Relaxed structures: Mg2SiO4

In Mg2SiO4, one Si atom in 4 was replaced by Cr or As. All runs used one cell of 28 atoms, in which the atoms and the lattice relaxed.

Cr substituting for Si in Mg2SiO4 (Imma), 1 in 4, spin-polarized, relaxed in HSE06 (VASP):
28
Lattice="-5.7255 0 0 2.8627 5.7608 -4.1261 -2.8627 -5.7845 -4.1589" pbc="T T T"
O -5.725 -0.024 -6.25
O -2.863 0.104 -6.25
Mg -4.287 -1.516 -6.233
Mg -1.439 -1.516 -6.233
O 0 2.971 -5.988
O -2.863 -2.916 -5.941
Cr 0 1.329 -5.129
Mg -2.863 2.9 -4.365
O -1.361 4.349 -4.196
O 1.361 4.349 -4.196
O -7.096 -4.368 -4.079
O -4.355 -4.368 -4.079
O -4.364 -1.416 -4.09
O -1.362 -1.416 -4.09
Mg -2.863 -0.03 -4.116
O -4.286 1.424 -4.149
O -1.439 1.424 -4.149
Mg -2.863 -2.894 -3.912
Si -5.725 -4.397 -3.181
Si -5.725 -1.401 -3.18
O -5.725 -2.897 -2.365
O -2.863 2.879 -2.32
O -5.725 -0.131 -2.13
O -2.863 -0.08 -2.007
Mg -4.281 1.47 -2.042
Mg -1.445 1.47 -2.042
Si -2.863 -1.363 -0.982
Mg -5.725 -0.014 -0.026

Cr substituting for Si in Mg2SiO4 (Imma), 1 in 4, spin-polarized, relaxed in PBEsol (VASP):
28
Lattice="-5.7385 0 0 2.8692 5.772 -4.1265 -2.8692 -5.7998 -4.165" pbc="T T T"
O -5.738 -0.036 -6.257
Mg -4.295 -1.525 -6.237
Mg -1.444 -1.525 -6.237
O -2.869 0.09 -6.246
O 0 2.974 -5.994
O -2.869 -2.928 -5.948
Cr 0 1.323 -5.137
Mg -2.869 2.909 -4.376
O -4.293 1.431 -4.152
O -1.446 1.431 -4.152
O -1.37 4.358 -4.19
O 1.37 4.358 -4.19
O -7.117 -4.381 -4.087
O -4.36 -4.381 -4.087
O -4.367 -1.423 -4.1
O -1.372 -1.423 -4.1
Mg -2.869 -0.03 -4.123
Mg -2.869 -2.905 -3.91
Si -5.738 -4.413 -3.182
Si -5.738 -1.4 -3.185
O -5.738 -2.904 -2.359
O -2.869 2.882 -2.321
O -5.738 -0.123 -2.127
O -2.869 -0.075 -2.016
Mg -4.292 1.472 -2.045
Mg -1.446 1.472 -2.045
Si -2.869 -1.364 -0.98
Mg -5.738 -0.013 -0.026

Cr substituting for Si in Mg2SiO4 (Imma), 1 in 4, spin-polarized, relaxed in r2SCAN (VASP):
28
Lattice="-5.7248 0 0 2.8624 5.7611 -4.1171 -2.8624 -5.7872 -4.1531" pbc="T T T"
Mg -4.285 -1.52 -6.222
Mg -1.44 -1.52 -6.222
O -5.725 -0.046 -6.25
O -2.862 0.096 -6.234
O 0 2.98 -5.992
O -2.862 -2.92 -5.937
Cr 0 1.328 -5.126
Mg -2.862 2.903 -4.356
O -1.364 4.348 -4.186
O 1.364 4.348 -4.186
O -7.098 -4.371 -4.072
O -4.352 -4.371 -4.072
O -4.36 -1.418 -4.085
O -1.365 -1.418 -4.085
Mg -2.862 -0.032 -4.109
O -4.274 1.426 -4.133
O -1.451 1.426 -4.133
Mg -2.862 -2.897 -3.911
Si -5.725 -4.4 -3.172
Si -5.725 -1.399 -3.174
O -5.725 -2.898 -2.354
O -2.862 2.878 -2.308
O -5.725 -0.126 -2.124
O -2.862 -0.074 -2.005
Mg -4.281 1.47 -2.037
Mg -1.444 1.47 -2.037
Si -2.862 -1.361 -0.981
Mg -5.725 -0.015 -0.028

As substituting for Si in Mg2SiO4 (Imma), 1 in 4, spin-polarized, relaxed in HSE06 (VASP):
28
Lattice="-5.6962 0 0 2.8481 5.8699 -4.1061 -2.8481 -5.8989 -4.1459" pbc="T T T"
Si -2.848 1.392 -7.252
Mg -4.262 -1.604 -6.203
Mg -1.434 -1.604 -6.203
O -5.696 -0.207 -6.167
O -2.848 0.118 -6.213
O -2.848 -2.999 -5.921
As 0 1.364 -5.249
Mg -2.848 2.962 -4.361
O -4.316 1.423 -4.166
O -1.38 1.423 -4.166
O -1.356 4.454 -4.153
O 1.356 4.454 -4.153
O -4.333 -1.454 -4.073
O -1.363 -1.454 -4.073
Mg -2.848 -0.039 -4.108
Mg -2.848 5.849 -4.092
O -7.075 -4.454 -4.034
O -4.317 -4.454 -4.034
Mg -2.848 -2.934 -3.895
Si -5.696 -1.436 -3.164
O -5.696 -2.955 -2.354
O -2.848 2.881 -2.34
O -5.696 -0.158 -2.117
O -2.848 0.001 -1.973
Mg -4.269 1.488 -2.03
Mg -1.427 1.488 -2.03
O -2.848 -2.635 -1.917
Si -2.848 -1.303 -0.964

As substituting for Si in Mg2SiO4 (Imma), 1 in 4, spin-polarized, relaxed in PBEsol (VASP):
28
Lattice="-5.7163 0 0 2.8581 5.8737 -4.1205 -2.8581 -5.9033 -4.1614" pbc="T T T"
Si -2.858 1.387 -7.278
Mg -4.275 -1.6 -6.228
Mg -1.441 -1.6 -6.228
O -5.716 -0.206 -6.222
O -2.858 0.104 -6.23
O -2.858 -2.999 -5.943
As 0 1.367 -5.25
Mg -2.858 2.961 -4.374
O -4.309 1.432 -4.154
O -1.407 1.432 -4.154
O -1.365 4.448 -4.17
O 1.365 4.448 -4.17
O -7.105 -4.458 -4.055
O -4.328 -4.458 -4.055
O -4.345 -1.453 -4.094
O -1.371 -1.453 -4.094
Mg -2.858 -0.038 -4.118
Mg -2.858 5.85 -4.116
Mg -2.858 -2.939 -3.918
Si -5.716 -1.433 -3.176
O -5.716 -2.958 -2.355
O -2.858 2.891 -2.339
O -5.716 -0.149 -2.119
O -2.858 0.001 -1.986
Mg -4.283 1.491 -2.035
Mg -1.433 1.491 -2.035
O -2.858 -2.651 -1.94
Si -2.858 -1.309 -0.971

As substituting for Si in Mg2SiO4 (Imma), 1 in 4, spin-polarized, relaxed in r2SCAN (VASP):
28
Lattice="-5.6946 0 0 2.8473 5.8653 -4.1013 -2.8473 -5.894 -4.1407" pbc="T T T"
Si -2.847 1.389 -7.241
Mg -4.26 -1.6 -6.196
Mg -1.435 -1.6 -6.196
O -5.695 -0.21 -6.171
O -2.847 0.109 -6.203
O -2.847 -2.996 -5.919
As 0 1.361 -5.237
Mg -2.847 2.959 -4.351
O -4.33 -1.453 -4.071
O -1.365 -1.453 -4.071
Mg -2.847 -0.04 -4.1
O -4.306 1.424 -4.15
O -1.388 1.424 -4.15
O -1.358 4.448 -4.148
O 1.358 4.448 -4.148
Mg -2.847 5.843 -4.091
O -7.076 -4.45 -4.031
O -4.313 -4.45 -4.031
Mg -2.847 -2.934 -3.898
Si -5.695 -1.434 -3.159
O -5.695 -2.953 -2.343
O -2.847 2.882 -2.329
O -5.695 -0.152 -2.111
O -2.847 0.005 -1.973
Mg -4.268 1.488 -2.027
Mg -1.426 1.488 -2.027
O -2.847 -2.628 -1.93
Si -2.847 -1.303 -0.965
